Crystal record: Cu4Al4TeSe3S4 (P1)

Cu4Al4TeSe3S4 was derived from CuBSe2 (I-42d) by making a 2 + 2 superlattice of Se and S (001) planes, then replacing B by Al, then replacing 25% of the Se by Te in an ordered pattern.

Structure relaxed by r2SCAN in the program VASP. Also run on that structure: the hybrid HSE06 (VASP). Relaxed separately: PBEsol (VASP).

Computing times, on virtual CPUs of a shared Intel Xeon server
Method | k-points | One run
r2SCAN (VASP) | 5×5×2 | not given
r2SCAN (GPAW) | 5×5×2 | 11 min on 8 CPUs
PBEsol (VASP) | 5×5×2 | not given
r2SCAN-L (VASP) | 5×5×2 | not given
HSE12 (VASP) | 3×3×1 | not given
HSE06 (VASP) | 3×3×1 | not given
One run is the wall time to compute the 16-atom cell from scratch, at fixed geometry with those k-points, plus any analysis of its bands, orbitals and charges, which differs between methods.

Spin-orbit coupling is left out of the properties listed below, though the crystal holds Te. The formation energy's elemental references include the S8 molecule.

Triclinic, P1 (No. 1), with a = 5.504 Å, b = 5.504 Å, c = 10.854 Å, α = 90.3°, β = 90.0°, γ = 90.0°
Al (0.005, 0.500, 0.2642), (0.507, 0.011, 0.7311), (0.509, 0.487, 0.0073), (0.004, 0.001, 0.4971)
Cu (0.502, 0.998, 0.2759), (0.987, 0.491, 0.7181), (0.983, 0.013, 0.0094), (0.504, 1/2, 0.4973)
S (0.766, 0.252, 0.3818), (0.254, 0.242, 0.6117), (0.241, 0.747, 0.3830), (0.749, 0.767, 0.6117)
Te (0.236, 0.747, 0.8685)
Se (0.748, 0.746, 0.1383), (0.752, 0.254, 0.8666), (0.254, 0.245, 0.1380)

Method | Band gap (eV) | Formation energy (eV/atom) | Volume per atom (Å³) | Harmonic-mean electron mass (m_e)
r2SCAN | 1.73 | −0.805 | 20.55 | 0.227
HSE06 | 2.43 | n/a | n/a | n/a
PBEsol | 1.23 | −0.659 | 20.25 | 0.174

In r2SCAN the gap is nearly direct in this ordered cell.

At 0 K, the machine-learned potential PET-MAD-S 1.6+D3(BJ) finds no imaginary vibration in a supercell of 64 atoms. Its r2SCAN energy of mixing from CuAlSeS and CuAlTeS in the P-4 structure is +5 meV/atom.